Relaxed structures: CdZnTe2

Films of CdZnTe2 with (11-20) faces were cut to different thicknesses. Each has the bulk's composition, and bare surfaces. The in-plane lattice was held at the bulk's, and all atoms relaxed.

CdZnTe2 (P3m1), relaxed in rev-vdW-DF2 (CP2K):
{"group": "P3m1", "cell": {"a": 4.51, "c": 7.472}, "sites": [["Cd", "1a", 0, 0, 0.4906], ["Te", "1a", 0, 0, 0.1085], ["Te", "1b", "1/3", "2/3", 0.6396], ["Zn", "1b", "1/3", "2/3", 0.0007]]}

The (11-20) surface of CdZnTe2 (P3m1), 4.4 Å film, relaxed in PBEsol (Quantum ESPRESSO):
8
Lattice="7.3316 0 0 0 7.6628 0 0 0 15.2123" pbc="T T F"
Te 2.525 1.341 6.145
Te 6.394 3.778 6.394
Zn 0.19 1.597 7.214
Cd 3.799 3.501 7.311
Cd 3.799 7.332 7.901
Zn 0.19 5.429 7.999
Te 6.394 7.61 8.818
Te 2.525 5.172 9.068

The (11-20) surface of CdZnTe2 (P3m1), 6.6 Å film, relaxed in PBEsol (Quantum ESPRESSO):
12
Lattice="7.3316 0 0 0 7.6628 0 0 0 17.4245" pbc="T T F"
Te 2.591 1.1 6.233
Te 6.504 3.951 6.418
Cd 3.857 3.425 6.936
Zn 0.227 1.688 7.055
Cd 3.529 0.159 8.712
Zn 7.202 5.025 8.712
Te 2.559 5.143 8.712
Te 6.407 7.659 8.712
Zn 0.227 1.688 10.369
Cd 3.857 3.425 10.489
Te 6.504 3.951 11.007
Te 2.591 1.1 11.191

The (11-20) surface of CdZnTe2 (P3m1), 8.8 Å film, relaxed in rev-vdW-DF2 (CP2K):
16
Lattice="7.4736 0 0 0 7.811 0 0 0 19.6368" pbc="T T F"
Te 2.643 1.189 6.062
Te 6.66 3.992 6.403
Cd 3.967 3.477 6.998
Zn 0.304 1.724 7.12
Cd 3.661 0.102 8.474
Zn 7.368 5.133 8.689
Te 6.558 7.784 8.706
Te 2.629 5.239 8.766
Zn 7.368 1.227 10.947
Te 2.629 1.334 10.87
Te 6.558 3.878 10.931
Cd 3.661 4.007 11.163
Zn 0.304 5.63 12.516
Cd 3.967 7.382 12.639
Te 6.66 0.087 13.233
Te 2.643 5.095 13.575
